Relaxed structures: Pd3P

In Pd3P, one P atom in 8 was replaced by S, As or Te. All runs used one cell of 32 atoms, in which the atoms and the lattice relaxed.

Pd3P (Pnma), relaxed in r2SCAN:
{"group": "Pnma", "cell": {"a": 6.054, "b": 7.442, "c": 5.203}, "sites": [["P", "4c", 0.1186, 0.75, 0.5411], ["Pd", "4c", 0.0286, 0.25, 0.8701], ["Pd", "8d", 0.1729, 0.0631, 0.3366]]}

Pd3P (Pnma), relaxed in r2SCAN+D3(BJ)-ATM:
{"group": "Pnma", "cell": {"a": 6.043, "b": 7.411, "c": 5.177}, "sites": [["P", "4c", 0.1184, 0.75, 0.5412], ["Pd", "4c", 0.0281, 0.25, 0.8716], ["Pd", "8d", 0.1735, 0.0627, 0.3374]]}

S substituting for P in Pd3P (Pnma), 1 in 8, relaxed in r2SCAN:
32
Lattice="-6.0644 0 -5.2262 6.0503 0 -5.2099 -0.007 -7.4527 -5.218" pbc="T T T"
Pd 1.045 -6.984 -13.895
P -0.732 -5.589 -13.267
Pd 0.185 -5.589 -11.138
P -3.766 -5.589 -10.228
P 2.296 -5.589 -10.191
Pd -0.195 -1.863 -9.743
Pd -2.024 -7.006 -9.627
Pd 4.065 -6.981 -9.583
Pd -2.024 -4.173 -9.627
Pd 4.065 -4.198 -9.583
Pd 1.07 -6.992 -8.69
Pd -5.005 -4.195 -8.685
Pd 1.07 -4.187 -8.69
Pd 2.846 -1.88 -8.504
Pd -3.211 -1.846 -8.512
S -0.747 -5.589 -8.023
P 0.717 -1.856 -7.607
Pd -2.896 -5.589 -7.093
Pd 3.194 -5.589 -7.139
Pd 5.012 -3.269 -6.985
Pd -1.075 -3.225 -6.971
Pd -1.045 -0.457 -6.993
Pd 1.956 -3.263 -6.078
Pd -4.084 -3.232 -6.073
Pd -4.101 -0.463 -6.086
Pd 1.973 -0.495 -6.065
Pd 0.184 -5.589 -5.854
P 3.739 -1.891 -5.43
P -2.318 -1.836 -5.438
Pd -0.188 -1.863 -4.525
P 0.724 -1.87 -2.389
Pd -1.068 -0.502 -1.753

S substituting for P in Pd3P (Pnma), 1 in 8, relaxed in PBEsol:
32
Lattice="-6.057 0 -5.1341 6.0476 0 -5.1233 -0.0047 -7.374 -5.1287" pbc="T T T"
Pd 1.058 -6.919 -13.639
P -0.729 -5.531 -13.059
Pd 0.177 -5.531 -10.936
P -3.755 -5.531 -10.042
P 2.292 -5.531 -10.021
Pd -0.186 -1.844 -9.598
Pd -1.999 -6.931 -9.46
Pd -1.999 -4.13 -9.46
Pd 4.071 -6.917 -9.441
Pd 4.071 -4.144 -9.441
Pd 1.068 -6.924 -8.524
Pd -4.989 -4.142 -8.516
Pd 1.068 -4.138 -8.524
Pd 2.853 -1.858 -8.34
Pd -3.2 -1.829 -8.345
S -0.732 -5.531 -7.885
P 0.721 -1.837 -7.469
Pd -2.877 -5.531 -7.006
Pd 3.19 -5.531 -7.041
Pd -1.071 -3.206 -6.869
Pd 4.996 -3.238 -6.881
Pd -1.056 -0.449 -6.886
Pd -4.088 -3.212 -5.951
Pd 1.95 -3.238 -5.954
Pd -4.102 -0.449 -5.959
Pd 1.964 -0.475 -5.946
Pd 0.174 -5.531 -5.735
P -2.313 -1.821 -5.355
P 3.739 -1.866 -5.349
Pd -0.181 -1.843 -4.469
P 0.725 -1.85 -2.34
Pd -1.066 -0.481 -1.74

As substituting for P in Pd3P (Pnma), 1 in 8, relaxed in r2SCAN:
32
Lattice="-6.118 0 -5.2237 6.0887 0 -5.1899 -0.0146 -7.444 -5.2068" pbc="T T T"
Pd 1.003 -6.987 -13.856
P -0.759 -5.583 -13.207
Pd 0.164 -5.583 -11.059
P -3.843 -5.583 -10.214
P 2.325 -5.583 -10.197
Pd -0.238 -1.888 -9.717
Pd -2.097 -6.994 -9.624
Pd 4.084 -6.978 -9.556
Pd -2.097 -4.172 -9.624
Pd 4.084 -4.188 -9.556
Pd 1.146 -7.009 -8.673
Pd -5.086 -4.179 -8.666
Pd 1.146 -4.157 -8.674
Pd -3.222 -1.867 -8.477
Pd 2.881 -1.855 -8.46
As -0.727 -5.583 -8.06
P 0.723 -1.842 -7.605
Pd -2.976 -5.583 -7.151
Pd 3.218 -5.583 -7.108
Pd -1.051 -3.232 -6.965
Pd -1.06 -0.458 -6.961
Pd 5.044 -3.264 -6.944
Pd -4.111 -3.239 -6.077
Pd 1.929 -3.249 -6.051
Pd -4.174 -0.473 -6.068
Pd 1.993 -0.483 -6.06
Pd 0.138 -5.583 -5.793
P 3.744 -1.879 -5.42
P -2.36 -1.843 -5.437
Pd -0.223 -1.834 -4.51
P 0.737 -1.88 -2.398
Pd -1.037 -0.49 -1.759

As substituting for P in Pd3P (Pnma), 1 in 8, relaxed in PBEsol:
32
Lattice="-6.1079 0 -5.1403 6.0781 0 -5.1063 -0.0149 -7.3748 -5.1233" pbc="T T T"
Pd 1.008 -6.93 -13.618
P -0.763 -5.531 -13.006
Pd 0.149 -5.531 -10.858
P -3.842 -5.531 -10.038
P 2.315 -5.531 -10.036
Pd -0.233 -1.875 -9.579
Pd -2.088 -6.937 -9.481
Pd -2.088 -4.126 -9.481
Pd 4.081 -6.921 -9.415
Pd 4.081 -4.141 -9.415
Pd 1.162 -6.954 -8.514
Pd -5.07 -4.133 -8.512
Pd 1.162 -4.108 -8.514
Pd -3.208 -1.853 -8.319
Pd 2.885 -1.835 -8.302
As -0.714 -5.531 -7.957
P 0.723 -1.825 -7.475
Pd -2.959 -5.531 -7.062
Pd 3.207 -5.531 -7.005
Pd -1.055 -3.21 -6.87
Pd -1.07 -0.448 -6.864
Pd 5.023 -3.239 -6.847
Pd -4.116 -3.225 -5.968
Pd 1.977 -0.463 -5.951
Pd 1.912 -3.222 -5.932
Pd -4.181 -0.465 -5.949
Pd 0.13 -5.531 -5.689
P -2.356 -1.833 -5.361
P 3.737 -1.854 -5.344
Pd -0.219 -1.812 -4.456
P 0.738 -1.863 -2.351
Pd -1.04 -0.477 -1.747

Te substituting for P in Pd3P (Pnma), 1 in 8, relaxed in r2SCAN:
32
Lattice="-6.2293 0 -5.2435 6.187 0 -5.1951 -0.0212 -7.4466 -5.2193" pbc="T T T"
Pd 0.984 -7.006 -13.886
P -0.769 -5.585 -13.209
Pd 0.224 -5.585 -11.064
P -4.018 -5.585 -10.308
P 2.418 -5.585 -10.232
Pd -2.269 -7.008 -9.738
Pd -2.269 -4.162 -9.738
Pd -0.302 -1.951 -9.693
Pd 4.142 -7.002 -9.558
Pd 4.142 -4.167 -9.558
Pd 1.323 -7.045 -8.715
Pd -5.203 -4.164 -8.691
Pd 1.323 -4.125 -8.715
Pd -3.258 -1.881 -8.472
Pd 2.95 -1.842 -8.448
Te -0.722 -5.585 -8.153
P 0.758 -1.796 -7.628
Pd -3.134 -5.585 -7.206
Pd 3.306 -5.585 -7.112
Pd -1.05 -3.178 -6.964
Pd -1.047 -0.43 -6.965
Pd 5.161 -3.293 -6.94
Pd 1.863 -3.251 -6.064
Pd -4.151 -3.222 -6.105
Pd -4.345 -0.472 -6.088
Pd 2.057 -0.501 -6.081
Pd 0.037 -5.585 -5.681
P -2.425 -1.81 -5.456
P 3.783 -1.913 -5.432
Pd -0.281 -1.773 -4.474
P 0.779 -1.928 -2.409
Pd -1.028 -0.545 -1.744

Te substituting for P in Pd3P (Pnma), 1 in 8, relaxed in PBEsol:
32
Lattice="-6.2204 0 -5.1494 6.1869 0 -5.1122 -0.0168 -7.367 -5.1308" pbc="T T T"
Pd 1.016 -6.934 -13.627
P -0.764 -5.525 -13.015
Pd 0.205 -5.525 -10.861
P -4.013 -5.525 -10.121
P 2.405 -5.525 -10.074
Pd -2.251 -6.938 -9.58
Pd -2.251 -4.112 -9.58
Pd -0.292 -1.931 -9.549
Pd 4.138 -6.938 -9.413
Pd 4.138 -4.112 -9.413
Pd 1.347 -6.985 -8.541
Pd -5.171 -4.116 -8.514
Pd 1.347 -4.065 -8.541
Pd -3.231 -1.868 -8.295
Pd 2.972 -1.816 -8.276
Te -0.685 -5.525 -8.045
P 0.767 -1.787 -7.5
Pd -3.077 -5.525 -7.105
Pd 3.313 -5.525 -7.002
Pd -1.041 -3.162 -6.858
Pd -1.051 -0.428 -6.867
Pd 5.152 -3.255 -6.848
Pd -4.165 -3.208 -5.988
Pd 2.039 -0.475 -5.969
Pd 1.843 -3.219 -5.93
Pd -4.361 -0.465 -5.948
Pd 0.027 -5.525 -5.565
P 3.779 -1.882 -5.36
P -2.425 -1.801 -5.379
Pd -0.276 -1.752 -4.418
P 0.784 -1.897 -2.37
Pd -1.024 -0.521 -1.727

Te substituting for P in Pd3P (Pnma), 1 in 8, relaxed in r2SCAN+D3(BJ)-ATM:
32
Lattice="-6.2199 0 -5.2102 6.1821 0 -5.1674 -0.0189 -7.412 -5.1888" pbc="T T T"
Pd 0.994 -6.974 -13.799
P -0.764 -5.559 -13.137
Pd 0.217 -5.559 -10.99
P -4.009 -5.559 -10.243
P 2.416 -5.559 -10.181
Pd -2.256 -6.978 -9.683
Pd -2.256 -4.14 -9.683
Pd -0.295 -1.943 -9.645
Pd 4.141 -6.974 -9.509
Pd 4.141 -4.144 -9.509
Pd 1.332 -7.017 -8.656
Pd 1.332 -4.101 -8.656
Pd -5.188 -4.144 -8.631
Pd -3.246 -1.876 -8.41
Pd 2.955 -1.83 -8.389
Te -0.706 -5.559 -8.114
P 0.759 -1.791 -7.585
Pd -3.111 -5.559 -7.174
Pd 3.305 -5.559 -7.074
Pd 5.152 -3.276 -6.909
Pd -1.046 -3.171 -6.928
Pd -1.049 -0.43 -6.93
Pd -4.153 -3.216 -6.064
Pd 1.857 -3.236 -6.018
Pd -4.344 -0.47 -6.039
Pd 2.048 -0.49 -6.043
Pd 0.037 -5.559 -5.644
P 3.778 -1.898 -5.404
P -2.423 -1.808 -5.425
Pd -0.276 -1.763 -4.456
P 0.778 -1.915 -2.396
Pd -1.027 -0.535 -1.739
